Relaxed structures: Ir12Te31Se

A second Se atom was put on Te sites at different distances from the first, in Se-doped Ir3Te8. All runs used one cell of 44 atoms, in which the atoms and the lattice relaxed.

Ir12Te31Se (R3), relaxed in r2SCAN:
{"group": "R3", "cell": {"a": 18.436, "c": 11.115}, "sites": [["Ir", "9b", 0.0002, 0.7501, 0.5001], ["Ir", "9b", 0.0829, 0.1661, 0.1672], ["Ir", "9b", 0.0835, 0.4167, 0.167], ["Ir", "9b", 0.1653, 0.083, 0.8334], ["Se", "3a", 0, 0, 0.866], ["Te", "3a", 0, 0, 0.1248], ["Te", "9b", 0, 0.5, 0.8694], ["Te", "9b", 0.0008, 0.8748, 0.3772], ["Te", "9b", 0.0407, 0.3335, 0.7101], ["Te", "9b", 0.0407, 0.8334, 0.7106], ["Te", "9b", 0.0409, 0.7072, 0.9568], ["Te", "9b", 0.0412, 0.2058, 0.9557], ["Te", "9b", 0.1256, 0.0006, 0.6239], ["Te", "9b", 0.1663, 0.4591, 0.9569], ["Te", "9b", 0.1672, 0.3345, 0.465], ["Te", "9b", 0.1679, 0.7075, 0.71]]}

Ir12Te31Se (R3), relaxed in PBEsol:
{"group": "R3", "cell": {"a": 18.19, "c": 10.95}, "sites": [["Ir", "9b", 0.0002, 0.7499, 0.4999], ["Ir", "9b", 0.083, 0.166, 0.1667], ["Ir", "9b", 0.0834, 0.4166, 0.167], ["Ir", "9b", 0.1636, 0.082, 0.8337], ["Se", "3a", 0, 0, 0.8678], ["Te", "3a", 0, 0, 0.1252], ["Te", "9b", 0.0001, 0.5001, 0.8687], ["Te", "9b", 0.0012, 0.3766, 0.3802], ["Te", "9b", 0.0019, 0.877, 0.3804], ["Te", "9b", 0.042, 0.8321, 0.7138], ["Te", "9b", 0.0435, 0.7085, 0.9531], ["Te", "9b", 0.044, 0.2074, 0.9523], ["Te", "9b", 0.1242, 0.0014, 0.6202], ["Te", "9b", 0.165, 0.4565, 0.9533], ["Te", "9b", 0.1675, 0.3351, 0.4665], ["Te", "9b", 0.1691, 0.7102, 0.7131]]}

Ir6Te15Se (R-3), close pair, relaxed in r2SCAN:
{"group": "R-3", "cell": {"a": 18.324, "c": 11.187}, "sites": [["Ir", "18f", 0.0002, 0.7501, 0.5001], ["Ir", "18f", 0.0823, 0.1666, 0.1682], ["Se", "6c", 0, 0, 0.1476], ["Te", "18f", 0.0011, 0.5006, 0.8706], ["Te", "18f", 0.0012, 0.626, 0.6252], ["Te", "18f", 0.0017, 0.8761, 0.3765], ["Te", "18f", 0.0403, 0.2033, 0.9572], ["Te", "18f", 0.0419, 0.8341, 0.7085]]}

Ir6Te15Se (R-3), close pair, relaxed in PBEsol:
{"group": "R-3", "cell": {"a": 18.099, "c": 10.987}, "sites": [["Ir", "18f", 0.0003, 0.7497, 0.4999], ["Ir", "18f", 0.0811, 0.163, 0.1677], ["Se", "6c", 0, 0, 0.1308], ["Te", "18f", 0.0007, 0.377, 0.3793], ["Te", "18f", 0.0017, 0.8776, 0.3803], ["Te", "18f", 0.002, 0.5011, 0.8684], ["Te", "18f", 0.0426, 0.8322, 0.7125], ["Te", "18f", 0.0438, 0.2058, 0.9537]]}

Ir6Te15Se (P1), middle pair, relaxed in r2SCAN:
44
Lattice="-0.0026 -0.0192 11.0846 -9.1881 5.3162 -3.7018 -9.1988 -5.3317 3.7061" pbc="T T T"
Ir -9.199 2.673 -1.849
Te -11.481 2.643 -0.49
Te -14.996 0.653 -0.444
Te -12.63 -0.674 0.488
Te -3.408 -0.664 0.501
Te -8.06 3.308 0.48
Te -9.193 -0.016 1.456
Ir -6.894 1.316 1.835
Ir -11.494 1.31 1.851
Te -11.47 -2.702 3.23
Te -5.748 -0.664 3.205
Te -14.98 -0.642 3.228
Te -10.361 3.303 3.206
Te -8.066 -2.03 4.193
Te -11.508 -0.017 4.187
Te -2.287 -0.01 4.186
Te -8.02 1.994 4.171
Se -9.2 -5.326 5.201
Ir -13.796 -0.025 5.547
Ir -4.593 -0.008 5.538
Ir -11.446 -4.021 5.57
Ir -6.951 -3.99 5.592
Te -13.767 -2.691 5.936
Te -4.621 -2.677 5.931
Te -10.282 -2.067 6.931
Te -16.092 -0.035 6.9
Te -6.887 -0.011 6.887
Te -10.34 2.001 6.904
Se -8.018 -3.237 7.805
Te -12.63 0.606 7.873
Te -3.439 0.638 7.872
Te -6.919 2.671 7.882
Te -13.788 -2.685 8.847
Te -4.615 -2.687 8.832
Ir -11.468 -1.37 9.236
Ir -6.922 -1.37 9.197
Ir -16.103 -1.348 9.241
Ir -2.299 -1.344 9.238
Te -9.196 -0.006 9.629
Te -0.007 -0.017 9.705
Te -10.325 -3.355 10.597
Te -5.774 0.602 10.581
Te -6.927 -2.682 11.546
Ir -9.198 -2.703 12.934

Ir6Te15Se (P1), middle pair, relaxed in PBEsol:
44
Lattice="-0.0015 -0.017 10.9248 -9.0701 5.2463 -3.6485 -9.0788 -5.2597 3.6508" pbc="T T T"
Ir -9.078 2.664 -1.828
Te -14.802 0.689 -0.47
Te -11.366 2.588 -0.518
Te -12.469 -0.704 0.518
Te -3.368 -0.701 0.532
Te -7.982 3.287 0.509
Te -9.074 -0.016 1.44
Ir -11.345 1.291 1.827
Ir -6.803 1.299 1.807
Te -11.36 -2.684 3.148
Te -5.635 -0.675 3.121
Te -14.751 -0.65 3.145
Te -10.224 3.297 3.125
Te -7.916 1.929 4.148
Te -7.996 -1.973 4.169
Te -11.321 0.003 4.166
Te -2.224 0.002 4.163
Se -9.079 -5.258 5.106
Te -13.621 2.597 5.063
Ir -11.283 -3.98 5.483
Ir -6.881 -3.943 5.513
Ir -13.615 -0.023 5.469
Ir -4.533 -0.007 5.458
Te -13.583 -2.658 5.835
Te -4.565 -2.644 5.827
Te -6.833 -0.028 6.747
Te -10.157 -1.999 6.794
Te -15.916 -0.046 6.767
Te -10.173 1.953 6.77
Se -7.914 -3.221 7.723
Te -12.506 0.624 7.8
Te -3.424 0.652 7.794
Te -6.787 2.654 7.804
Te -13.61 -2.645 8.726
Ir -6.833 -1.354 9.058
Ir -15.893 -1.325 9.111
Ir -11.324 -1.345 9.105
Ir -2.267 -1.326 9.11
Te -9.076 0.005 9.473
Te -0.006 -0.016 9.566
Te -10.156 -3.325 10.408
Te -5.699 0.633 10.389
Te -6.8 -2.622 11.415
Ir -9.078 -2.666 12.753

Ir6Te15Se (P-1), far pair, relaxed in r2SCAN:
{"group": "P-1", "cell": {"a": 11.116, "b": 11.229, "c": 11.229, "alpha": 109.65, "beta": 109.27, "gamma": 109.27}, "sites": [["Ir", "1a", 0, 0, 0], ["Ir", "1e", 0.5, 0.5, 0], ["Ir", "1f", 0.5, 0, 0.5], ["Ir", "1g", 0, 0.5, 0.5], ["Ir", "2i", 0.2487, 0.9971, 0.7495], ["Ir", "2i", 0.2495, 0.499, 0.2499], ["Ir", "2i", 0.2498, 0.7509, 0.9983], ["Ir", "2i", 0.25, 0.2501, 0.4995], ["Se", "2i", 0.1315, 0.7485, 0.7482], ["Te", "2i", 0.002, 0.0021, 0.3746], ["Te", "2i", 0.0031, 0.5024, 0.8742], ["Te", "2i", 0.1208, 0.3743, 0.622], ["Te", "2i", 0.1228, 0.8747, 0.1227], ["Te", "2i", 0.1244, 0.25, 0.25], ["Te", "2i", 0.2487, 0.8753, 0.5014], ["Te", "2i", 0.2492, 0.3752, 0.0014], ["Te", "2i", 0.2497, 0.6228, 0.4992], ["Te", "2i", 0.2509, 0.1208, 0.9985], ["Te", "2i", 0.3684, 0.2481, 0.75], ["Te", "2i", 0.3685, 0.75, 0.2481], ["Te", "2i", 0.3758, 0.625, 0.8749], ["Te", "2i", 0.3774, 0.1257, 0.3763], ["Te", "2i", 0.4983, 0.4993, 0.6256], ["Te", "2i", 0.4986, 0.0001, 0.125]]}

Ir6Te15Se (P-1), far pair, relaxed in PBEsol:
{"group": "P-1", "cell": {"a": 10.954, "b": 11.077, "c": 11.078, "alpha": 109.67, "beta": 109.25, "gamma": 109.24}, "sites": [["Ir", "1a", 0, 0, 0], ["Ir", "1e", 0.5, 0.5, 0], ["Ir", "1f", 0.5, 0, 0.5], ["Ir", "1g", 0, 0.5, 0.5], ["Ir", "2i", 0.2476, 0.2495, 0.495], ["Ir", "2i", 0.2488, 0.496, 0.2507], ["Ir", "2i", 0.2492, 0.75, 0.999], ["Ir", "2i", 0.2496, 0.9992, 0.7498], ["Se", "2i", 0.131, 0.2478, 0.248], ["Te", "2i", 0.0025, 0.8706, 0.4981], ["Te", "2i", 0.0037, 0.37, 0.9981], ["Te", "2i", 0.1162, 0.122, 0.8702], ["Te", "2i", 0.1183, 0.6227, 0.3707], ["Te", "2i", 0.1243, 0.75, 0.75], ["Te", "2i", 0.2441, 0.9976, 0.3754], ["Te", "2i", 0.2444, 0.4974, 0.8754], ["Te", "2i", 0.2544, 0.0031, 0.1234], ["Te", "2i", 0.2555, 0.5024, 0.6212], ["Te", "2i", 0.367, 0.25, 0.7473], ["Te", "2i", 0.3672, 0.7475, 0.25], ["Te", "2i", 0.3802, 0.3743, 0.1282], ["Te", "2i", 0.3818, 0.8762, 0.6292], ["Te", "2i", 0.4974, 0.1291, 0.0028], ["Te", "2i", 0.4976, 0.6282, 0.5037]]}
